Relaxed structures: ZrPtSi

In ZrPtSi, a fraction x of the Si atoms was replaced by Ge. Every composition used one cell of 12 atoms with 4 of these sites, and the atoms and the lattice relaxed.

Zr4Pt4Si3Ge (Pm), relaxed in PBEsol (VASP):
{"group": "Pm", "cell": {"a": 6.596, "b": 3.905, "c": 7.571, "beta": 90.39}, "sites": [["Ge", "1b", 0.7591, 0.5, 0.6253], ["Pt", "1a", 0.3523, 0, 0.065], ["Pt", "1a", 0.8596, 0, 0.4268], ["Pt", "1b", 0.1522, 0.5, 0.562], ["Pt", "1b", 0.6399, 0.5, 0.9457], ["Si", "1a", 0.2381, 0, 0.3781], ["Si", "1a", 0.7371, 0, 0.1199], ["Si", "1b", 0.2623, 0.5, 0.8773], ["Zr", "1a", 0.4729, 0, 0.6811], ["Zr", "1a", 0.9754, 0, 0.8209], ["Zr", "1b", 0.0261, 0.5, 0.1766], ["Zr", "1b", 0.5249, 0.5, 0.3213]]}

Zr2Pt2SiGe (Pmn21), relaxed in PBEsol (VASP):
{"group": "Pmn2_1", "cell": {"a": 3.923, "b": 6.619, "c": 7.596}, "sites": [["Ge", "2a", 0, 0.0077, 0.1225], ["Pt", "2a", 0, 0.405, 0.0632], ["Pt", "2a", 0, 0.8834, 0.4369], ["Si", "2a", 0, 0.51, 0.3778], ["Zr", "2a", 0, 0.2781, 0.6801], ["Zr", "2a", 0, 0.7746, 0.8195]]}
